Relaxed structures: InGaPSb

One point defect at a time was put into InGaPSb: Ga vacancy (next to 3 P and 1 Sb); In vacancy (next to 1 P and 3 Sb). The perfect cell has 36 atoms. Its lattice was held, and the atoms relaxed.

InGaPSb (Cm), relaxed in r2SCAN:
{"group": "Cm", "cell": {"a": 14.071, "b": 4.25, "c": 12.063, "beta": 115.6}, "sites": [["Ga", "2a", 0.0174, 0, 0.5232], ["Ga", "2a", 0.1753, 0.5, 0.8357], ["Ga", "2a", 0.4974, 0.5, 0.009], ["In", "2a", 0.1652, 0.5, 0.3113], ["In", "2a", 0.3211, 0, 0.1468], ["In", "2a", 0.3226, 0, 0.6741], ["P", "2a", 0.1566, 0, 0.1894], ["P", "2a", 0.1637, 0, 0.7227], ["P", "2a", 0.3332, 0.5, 0.0275], ["Sb", "2a", 0.0009, 0.5, 0.3835], ["Sb", "2a", 0.0092, 0.5, 0.8885], ["Sb", "2a", 0.3375, 0.5, 0.5382]]}

A neutral Ga vacancy (next to 3 P and 1 Sb) in InGaPSb (Cm), 36-atom cell, relaxed in r2SCAN:
35
Lattice="7.0357 -6.3745 -0.0308 -7.0357 -6.3745 0.0308 5.1645 0 -10.9012" pbc="T T T"
Ga 5.093 -8.436 -10.875
Ga 5.093 -4.313 -10.875
P 9.703 -6.375 -10.679
Ga 12.037 -6.375 -10.729
P 2.68 -8.479 -10.628
P 2.68 -4.27 -10.628
In 8.94 -8.454 -9.415
In 8.94 -4.295 -9.415
In 1.938 -6.375 -9.282
P 6.391 -8.49 -8.879
P 6.391 -4.259 -8.879
P -0.602 -6.375 -8.778
In 5.863 -10.605 -7.528
In 5.87 -6.375 -7.526
In 5.863 -2.144 -7.528
Sb 3.156 -10.632 -6.772
Sb 3.156 -2.117 -6.772
Sb 3.175 -6.375 -6.653
Ga -4.322 -6.375 -5.183
Ga 2.726 -8.573 -5.145
Ga 2.726 -4.176 -5.145
Sb 0.092 -8.516 -5.007
Sb 7.109 -6.375 -5.025
Sb 0.092 -4.233 -5.007
In 6.106 -8.49 -3.465
In 6.106 -4.259 -3.465
In -0.744 -6.375 -3.395
P 3.636 -8.599 -2.989
P -3.272 -6.375 -3.033
P 3.636 -4.15 -2.989
Ga -3.703 -8.452 -1.837
Ga -3.703 -4.297 -1.837
Sb 1.047 -6.375 -1.267
Sb 0.713 -10.657 -1.187
Sb 0.713 -2.092 -1.187

A neutral Ga vacancy (next to 3 P and 1 Sb) in InGaPSb (Cm), 36-atom cell, relaxed in PBEsol:
35
Lattice="7.005 -6.3454 -0.0297 -7.005 -6.3454 0.0297 5.1404 0 -10.8545" pbc="T T T"
Ga 5.074 -8.377 -10.852
Ga 5.074 -4.314 -10.852
P 9.601 -6.345 -10.731
Ga 11.94 -6.345 -10.68
P 2.672 -8.44 -10.58
P 2.672 -4.251 -10.58
In 8.907 -8.398 -9.385
In 8.907 -4.293 -9.385
In 1.922 -6.345 -9.244
P 6.365 -8.448 -8.851
P 6.365 -4.243 -8.851
P -0.614 -6.345 -8.753
In 5.833 -10.554 -7.499
In 5.842 -6.345 -7.496
In 5.833 -2.137 -7.499
Sb 3.129 -10.58 -6.747
Sb 3.129 -2.111 -6.747
Sb 3.148 -6.345 -6.619
Ga -4.288 -6.345 -5.156
Ga 2.724 -8.536 -5.104
Ga 2.724 -4.155 -5.104
Sb 0.088 -8.479 -4.983
Sb 7.078 -6.345 -4.998
Sb 0.088 -4.212 -4.983
In 6.058 -8.451 -3.441
In 6.058 -4.24 -3.441
In -0.711 -6.345 -3.336
P -3.24 -6.345 -3.012
P 3.591 -8.508 -2.928
P 3.591 -4.183 -2.928
Ga -3.679 -8.419 -1.83
Ga -3.679 -4.272 -1.83
Sb 1.169 -6.345 -1.275
Sb 0.713 -10.614 -1.181
Sb 0.713 -2.077 -1.181

A neutral In vacancy (next to 1 P and 3 Sb) in InGaPSb (Cm), 36-atom cell, relaxed in r2SCAN:
35
Lattice="7.0357 -6.3745 -0.0308 -7.0357 -6.3745 0.0308 5.1645 0 -10.9012" pbc="T T T"
Ga 5.084 -8.447 -10.857
Ga 12.065 -6.375 -10.881
Ga 5.084 -4.302 -10.857
P 2.676 -8.488 -10.61
P 9.673 -6.375 -10.627
P 2.676 -4.261 -10.61
In 8.94 -8.522 -9.329
In 1.881 -6.375 -9.289
In 8.94 -4.227 -9.329
P 6.399 -8.515 -8.852
P 6.399 -4.234 -8.852
P -0.692 -6.375 -8.833
In 5.963 -6.375 -7.537
In -1.149 -8.479 -7.405
In -1.149 -4.27 -7.405
Sb 3.27 -6.375 -6.751
Sb 3.135 -10.616 -6.674
Sb 3.135 -2.133 -6.674
Ga 2.655 -8.438 -5.192
Ga 2.655 -4.311 -5.192
Ga -4.272 -6.375 -5.055
Sb 7.142 -6.375 -5.015
Sb 0.051 -7.946 -4.846
Sb 0.051 -4.803 -4.846
In -0.816 -10.452 -3.548
In -0.816 -2.297 -3.548
P 3.731 -8.53 -3.044
P -3.068 -6.375 -3.024
P 3.731 -4.219 -3.044
Ga -3.685 -8.404 -1.827
Ga 3.277 -6.375 -1.815
Ga -3.685 -4.345 -1.827
Sb 0.594 -6.375 -1.502
Sb 0.723 -10.607 -1.227
Sb 0.723 -2.142 -1.227

A neutral In vacancy (next to 1 P and 3 Sb) in InGaPSb (Cm), 36-atom cell, relaxed in PBEsol:
35
Lattice="7.005 -6.3454 -0.0297 -7.005 -6.3454 0.0297 5.1404 0 -10.8545" pbc="T T T"
Ga 5.059 -8.401 -10.831
Ga 12 -6.345 -10.822
Ga 5.059 -4.29 -10.831
P 2.664 -8.45 -10.563
P 9.615 -6.345 -10.582
P 2.664 -4.241 -10.563
In 8.896 -8.482 -9.289
In 8.896 -4.209 -9.289
In 1.871 -6.345 -9.246
P 6.366 -8.475 -8.824
P -0.69 -6.345 -8.777
P 6.366 -4.216 -8.824
In 5.93 -6.345 -7.51
In -1.136 -8.45 -7.355
In -1.136 -4.241 -7.355
Sb 3.244 -6.345 -6.711
Sb 3.118 -10.565 -6.647
Sb 3.118 -2.126 -6.647
Ga 2.619 -8.405 -5.157
Ga 2.619 -4.285 -5.157
Ga -4.217 -6.345 -5.028
Sb 7.137 -6.345 -5.008
Sb 0.023 -7.906 -4.771
Sb 0.023 -4.785 -4.771
In -0.812 -10.428 -3.54
In -0.812 -2.263 -3.54
P 3.715 -8.489 -3.024
P -2.973 -6.345 -3.019
P 3.715 -4.202 -3.024
Ga -3.651 -8.363 -1.829
Ga 3.245 -6.345 -1.815
Ga -3.651 -4.328 -1.829
Sb 0.552 -6.345 -1.586
Sb 0.732 -10.566 -1.227
Sb 0.732 -2.124 -1.227
